Relaxed structures: HfNb7C6Si2

The amount of P in HfNb7C6Si2 was varied, by putting it in place of one C atom (site 2 of 6) in cells of 64 and 16 atoms. In each cell the atoms and the lattice relaxed.

HfNb7C6Si2 (P3m1), relaxed in LDA (SIESTA):
{"group": "P3m1", "cell": {"a": 3.15, "c": 22.994}, "sites": [["C", "1a", 0, 0, 0.0031], ["C", "1a", 0, 0, 0.4981], ["C", "1b", "1/3", "2/3", 0.61], ["C", "1b", "1/3", "2/3", 0.891], ["C", "1c", "2/3", "1/3", 0.1148], ["C", "1c", "2/3", "1/3", 0.3862], ["Hf", "1a", 0, 0, 0.8366], ["Nb", "1a", 0, 0, 0.1657], ["Nb", "1a", 0, 0, 0.3356], ["Nb", "1a", 0, 0, 0.6603], ["Nb", "1b", "1/3", "2/3", 0.0593], ["Nb", "1b", "1/3", "2/3", 0.4413], ["Nb", "1c", "2/3", "1/3", 0.5549], ["Nb", "1c", "2/3", "1/3", 0.9461], ["Si", "1b", "1/3", "2/3", 0.2506], ["Si", "1c", "2/3", "1/3", 0.7465]]}

P substituting for C (site 2 of 6) in HfNb7C6Si2 (P3m1), 4.17% P, relaxed in r2SCAN (our DFT code):
{"group": "P3m1", "cell": {"a": 6.425, "c": 23.123}, "sites": [["C", "1a", 0, 0, 0.0037], ["C", "1b", "1/3", "2/3", 0.1152], ["C", "1b", "1/3", "2/3", 0.3795], ["C", "1c", "2/3", "1/3", 0.6161], ["C", "1c", "2/3", "1/3", 0.8919], ["C", "3d", 0.167, 0.334, 0.8918], ["C", "3d", 0.1671, 0.3342, 0.6116], ["C", "3d", 0.3337, 0.1669, 0.1152], ["C", "3d", 0.3338, 0.1669, 0.3835], ["C", "3d", 0.5, 0, 0.0038], ["C", "3d", 0.5, 0, 0.4975], ["Hf", "1a", 0, 0, 0.8374], ["Hf", "3d", 0.5001, 0.0002, 0.8371], ["Nb", "1a", 0, 0, 0.166], ["Nb", "1a", 0, 0, 0.3327], ["Nb", "1a", 0, 0, 0.6619], ["Nb", "1b", "1/3", "2/3", 0.5556], ["Nb", "1b", "1/3", "2/3", 0.947], ["Nb", "1c", "2/3", "1/3", 0.0597], ["Nb", "1c", "2/3", "1/3", 0.4392], ["Nb", "3d", 0.0016, 0.5008, 0.663], ["Nb", "3d", 0.1666, 0.3331, 0.0599], ["Nb", "3d", 0.1768, 0.3536, 0.4355], ["Nb", "3d", 0.3332, 0.1666, 0.9468], ["Nb", "3d", 0.3543, 0.1772, 0.5595], ["Nb", "3d", 0.5, 0, 0.1663], ["Nb", "3d", 0.5007, 0.0015, 0.3316], ["P", "1a", 0, 0, 0.4977], ["Si", "1b", "1/3", "2/3", 0.7482], ["Si", "1c", "2/3", "1/3", 0.2487], ["Si", "3d", 0.1658, 0.3316, 0.2491], ["Si", "3d", 0.3301, 0.1651, 0.7476]]}

P substituting for C (site 2 of 6) in HfNb7C6Si2 (P3m1), 4.17% P, relaxed in PBEsol (our DFT code):
{"group": "P3m1", "cell": {"a": 6.363, "c": 23.102}, "sites": [["C", "1a", 0, 0, 0.0036], ["C", "1b", "1/3", "2/3", 0.1146], ["C", "1b", "1/3", "2/3", 0.3799], ["C", "1c", "2/3", "1/3", 0.6158], ["C", "1c", "2/3", "1/3", 0.8922], ["C", "3d", 0, 0.5, 0.0036], ["C", "3d", 0, 0.5, 0.4976], ["C", "3d", 0.1669, 0.3338, 0.8922], ["C", "3d", 0.1671, 0.3342, 0.6112], ["C", "3d", 0.3336, 0.1668, 0.1145], ["C", "3d", 0.3339, 0.167, 0.3842], ["Hf", "1a", 0, 0, 0.8379], ["Hf", "3d", 0.5001, 0.0002, 0.8376], ["Nb", "1a", 0, 0, 0.165], ["Nb", "1a", 0, 0, 0.3337], ["Nb", "1a", 0, 0, 0.6613], ["Nb", "1b", "1/3", "2/3", 0.5554], ["Nb", "1b", "1/3", "2/3", 0.947], ["Nb", "1c", "2/3", "1/3", 0.0593], ["Nb", "1c", "2/3", "1/3", 0.4399], ["Nb", "3d", 0.0022, 0.5011, 0.6624], ["Nb", "3d", 0.1666, 0.3332, 0.0594], ["Nb", "3d", 0.1766, 0.3532, 0.436], ["Nb", "3d", 0.3333, 0.1666, 0.9469], ["Nb", "3d", 0.3537, 0.1769, 0.5593], ["Nb", "3d", 0.5, 0, 0.1653], ["Nb", "3d", 0.5011, 0.0021, 0.3326], ["P", "1a", 0, 0, 0.4979], ["Si", "1b", "1/3", "2/3", 0.7483], ["Si", "1c", "2/3", "1/3", 0.2486], ["Si", "3d", 0.1657, 0.3314, 0.2491], ["Si", "3d", 0.3301, 0.165, 0.7477]]}

P substituting for C (site 2 of 6) in HfNb7C6Si2 (P3m1), 4.17% P, relaxed in r2SCAN+SOC (our DFT code):
{"group": "P3m1", "cell": {"a": 6.424, "c": 23.119}, "sites": [["C", "1a", 0, 0, 0.0037], ["C", "1b", "1/3", "2/3", 0.1151], ["C", "1b", "1/3", "2/3", 0.3795], ["C", "1c", "2/3", "1/3", 0.6161], ["C", "1c", "2/3", "1/3", 0.8917], ["C", "3d", 0.167, 0.3339, 0.8917], ["C", "3d", 0.1671, 0.3343, 0.6117], ["C", "3d", 0.3338, 0.1669, 0.1151], ["C", "3d", 0.3339, 0.1669, 0.3836], ["C", "3d", 0.5, 0, 0.0037], ["C", "3d", 0.5, 0, 0.4975], ["Hf", "1a", 0, 0, 0.8374], ["Hf", "3d", 0.5001, 0.0002, 0.837], ["Nb", "1a", 0, 0, 0.166], ["Nb", "1a", 0, 0, 0.3327], ["Nb", "1a", 0, 0, 0.662], ["Nb", "1b", "1/3", "2/3", 0.5557], ["Nb", "1b", "1/3", "2/3", 0.9469], ["Nb", "1c", "2/3", "1/3", 0.0597], ["Nb", "1c", "2/3", "1/3", 0.4393], ["Nb", "3d", 0.0016, 0.5008, 0.6631], ["Nb", "3d", 0.1666, 0.3331, 0.0598], ["Nb", "3d", 0.1768, 0.3536, 0.4355], ["Nb", "3d", 0.3332, 0.1666, 0.9468], ["Nb", "3d", 0.3543, 0.1771, 0.5595], ["Nb", "3d", 0.5, 0, 0.1663], ["Nb", "3d", 0.5007, 0.0015, 0.3316], ["P", "1a", 0, 0, 0.4978], ["Si", "1b", "1/3", "2/3", 0.7483], ["Si", "1c", "2/3", "1/3", 0.2487], ["Si", "3d", 0.1657, 0.3315, 0.2491], ["Si", "3d", 0.3301, 0.1651, 0.7477]]}

P substituting for C (site 2 of 6) in HfNb7C6Si2 (P3m1), 4.17% P, relaxed in HSE06 (our DFT code):
{"group": "P3m1", "cell": {"a": 6.385, "c": 23.05}, "sites": [["C", "1a", 0, 0, 0.0042], ["C", "1b", "1/3", "2/3", 0.1153], ["C", "1b", "1/3", "2/3", 0.3797], ["C", "1c", "2/3", "1/3", 0.6151], ["C", "1c", "2/3", "1/3", 0.8929], ["C", "3d", 0.167, 0.334, 0.8929], ["C", "3d", 0.1672, 0.3345, 0.6108], ["C", "3d", 0.3338, 0.1669, 0.1153], ["C", "3d", 0.3339, 0.167, 0.3836], ["C", "3d", 0.5, 0, 0.0043], ["C", "3d", 0.5, 0.0001, 0.4971], ["Hf", "1a", 0, 0, 0.8378], ["Hf", "3d", 0.5001, 0.0002, 0.8376], ["Nb", "1a", 0, 0, 0.1659], ["Nb", "1a", 0, 0, 0.333], ["Nb", "1a", 0, 0, 0.6609], ["Nb", "1b", "1/3", "2/3", 0.5551], ["Nb", "1b", "1/3", "2/3", 0.9476], ["Nb", "1c", "2/3", "1/3", 0.0602], ["Nb", "1c", "2/3", "1/3", 0.4389], ["Nb", "3d", 0.0012, 0.5006, 0.6618], ["Nb", "3d", 0.1664, 0.3329, 0.0604], ["Nb", "3d", 0.1767, 0.3533, 0.4351], ["Nb", "3d", 0.3331, 0.1665, 0.9474], ["Nb", "3d", 0.3541, 0.1771, 0.5591], ["Nb", "3d", 0.5001, 0.0002, 0.1661], ["Nb", "3d", 0.5006, 0.0012, 0.332], ["P", "1a", 0, 0, 0.4974], ["Si", "1b", "1/3", "2/3", 0.7477], ["Si", "1c", "2/3", "1/3", 0.2488], ["Si", "3d", 0.1658, 0.3316, 0.2492], ["Si", "3d", 0.3302, 0.1651, 0.7471]]}

P substituting for C (site 2 of 6) in HfNb7C6Si2 (P3m1), 16.7% P, relaxed in r2SCAN (our DFT code):
16
Lattice="3.2382 0 0 -1.6191 2.8043 0 0 0 23.6141" pbc="T T T"
C 0 0 0.091
Nb 0 1.87 1.388
C 1.619 0.935 2.652
Nb 0 0 3.83
Si 0 1.87 5.719
Nb 0 0 7.604
C 1.619 0.935 8.782
Nb 0 1.87 9.932
P 0 0 11.746
Nb 1.619 0.935 13.558
C 0 1.87 14.718
Nb 0 0 15.874
Si 1.619 0.935 17.82
Hf 0 0 19.87
C 0 1.87 21.129
Nb 1.619 0.935 22.392

P substituting for C (site 2 of 6) in HfNb7C6Si2 (P3m1), 16.7% P, relaxed in PBEsol (our DFT code):
16
Lattice="3.1979 0 0 -1.5989 2.7694 0 0 0 23.7077" pbc="T T T"
C 0 0 0.083
Nb 0 1.846 1.371
C 1.599 0.923 2.638
Nb 0 0 3.803
Si 0 1.846 5.73
Nb 0 0 7.653
C 1.599 0.923 8.818
Nb 0 1.846 9.981
P 0 0 11.8
Nb 1.599 0.923 13.621
C 0 1.846 14.787
Nb 0 0 15.94
Si 1.599 0.923 17.904
Hf 0 0 19.969
C 0 1.846 21.225
Nb 1.599 0.923 22.484

P substituting for C (site 2 of 6) in HfNb7C6Si2 (P3m1), 16.7% P, relaxed in r2SCAN+SOC (our DFT code):
16
Lattice="3.2379 0 0 -1.619 2.8041 0 0 0 23.6125" pbc="T T T"
C 0 0 0.089
Nb 0 1.869 1.385
C 1.619 0.935 2.65
Nb 0 0 3.828
Si 0 1.869 5.717
Nb 0 0 7.604
C 1.619 0.935 8.782
Nb 0 1.869 9.933
P 0 0 11.746
Nb 1.619 0.935 13.559
C 0 1.869 14.719
Nb 0 0 15.876
Si 1.619 0.935 17.822
Hf 0 0 19.868
C 0 1.869 21.125
Nb 1.619 0.935 22.389

P substituting for C (site 2 of 6) in HfNb7C6Si2 (P3m1), 16.7% P, relaxed in HSE06 (our DFT code):
16
Lattice="3.2178 0 0 -1.6089 2.7867 0 0 0 23.5467" pbc="T T T"
C 0 0 0.1
Nb 0 1.858 1.39
C 1.609 0.929 2.646
Nb 0 0 3.811
Si 0 1.858 5.705
Nb 0 0 7.596
C 1.609 0.929 8.757
Nb 0 1.858 9.899
P 0 0 11.703
Nb 1.609 0.929 13.513
C 0 1.858 14.661
Nb 0 0 15.802
Si 1.609 0.929 17.758
Hf 0 0 19.825
C 0 1.858 21.093
Nb 1.609 0.929 22.342

P substituting for C (site 2 of 6) in HfNb7C6Si2 (P3m1), 16.7% P, relaxed in LDA (SIESTA):
16
Lattice="3.187 0 0 -1.5935 2.76 0 0 0 23.5723" pbc="T T T"
C 0 0 0.078
Nb 0 1.84 1.36
C 1.593 0.92 2.625
Nb 0 0 3.786
Si 0 1.84 5.697
Nb 0 0 7.603
C 1.593 0.92 8.765
Nb 0 1.84 9.927
P 0 0 11.736
Nb 1.593 0.92 13.545
C 0 1.84 14.71
Nb 0 0 15.86
Si 1.593 0.92 17.808
Hf 0 0 19.851
C 0 1.84 21.093
Nb 1.593 0.92 22.349
